Relaxed structures: Rh

In pure Rh, every Rh atom was replaced by Al, Co or Cu. Each began in the structure of Rh, and the atoms and the lattice relaxed within its symmetry.

Rh (P63/mmc), relaxed in AM05 (SIESTA):
{"group": "P6_3/mmc", "cell": {"a": 2.676, "c": 8.73}, "sites": [["Rh", "2a", 0, 0, 0], ["Rh", "2c", "1/3", "2/3", 0.25]]}

Cu (P63/mmc), relaxed in AM05 (SIESTA):
{"group": "P6_3/mmc", "cell": {"a": 2.51, "c": 8.182}, "sites": [["Cu", "2a", 0, 0, 0], ["Cu", "2c", "1/3", "2/3", 0.25]]}
